Tetragonal CoPtNi2Al4 from first principles

The starting structure is that of NiAl (Pm-3m), with 1/4 of the Ni replaced by Pt and 1/4 of the Ni replaced by Co in one ordered arrangement.

The geometry is from PBE (Quantum ESPRESSO, 45 Ry cutoff) under symmetry constraints. Single-point runs followed with r2SCAN+rVV10 (VASP). Values from the machine-learned potential SevenNet-l3i5 follow a separate relaxation.

Computing times, on virtual CPUs of a shared server
Method | k-points | One run
PBE (Quantum ESPRESSO) | 10×10×10 | 3 min on 16 CPUs
r2SCAN+rVV10 (VASP) | 10×10×10 | not given
SevenNet-l3i5 | n/a | under 1 s on 1 CPU
One run is the wall time to compute the 8-atom cell from scratch, at fixed geometry with those k-points, plus any analysis of its bands, orbitals and charges, which differs between methods.

The density of states is a broadened average over interpolated bands, and can be 20% or more from the value at the Fermi level itself. Bulk CoPtNi2Al4 was computed with parallel spins. At its relaxed geometry under PBE, the lower of two antiparallel starts ends within 15 meV per magnetic atom, so the true order is left open. The k-mesh alone can make changes of about 3% in the density of states, so its trend here is hardly resolved.

Property | Method and value
Formation energy (eV/atom) | PBE gives −0.662, SevenNet-l3i5 gives −0.715
Spin moment per atom (μB) | PBE gives 0.12, r2SCAN+rVV10 gives 0.20
Volume per atom (Å³) | PBE gives 12.78, SevenNet-l3i5 gives 12.73
Bulk modulus (GPa) | SevenNet-l3i5 gives 160
Density of states at E_F (states/eV per atom) | PBE gives 0.51, r2SCAN+rVV10 gives 0.34

It has no band gap in PBE, and the states at the Fermi level are mainly Co d and Ni d.

At 0 K, SevenNet-l3i5 finds no imaginary vibration in a supercell of 64 atoms.

data_CoPtNi2Al4
_symmetry_space_group_name_H-M 'I4/mmm'
_symmetry_Int_Tables_number 139
_cell_length_a 5.934
_cell_length_b 5.934
_cell_length_c 5.809
_cell_angle_alpha 90
_cell_angle_beta 90
_cell_angle_gamma 90
loop_
_atom_site_label
_atom_site_fract_x
_atom_site_fract_y
_atom_site_fract_z
Al1 0.25 0.25 0.25
Co1 0 0 0
Ni1 0 0.5 0
Pt1 0 0 0.5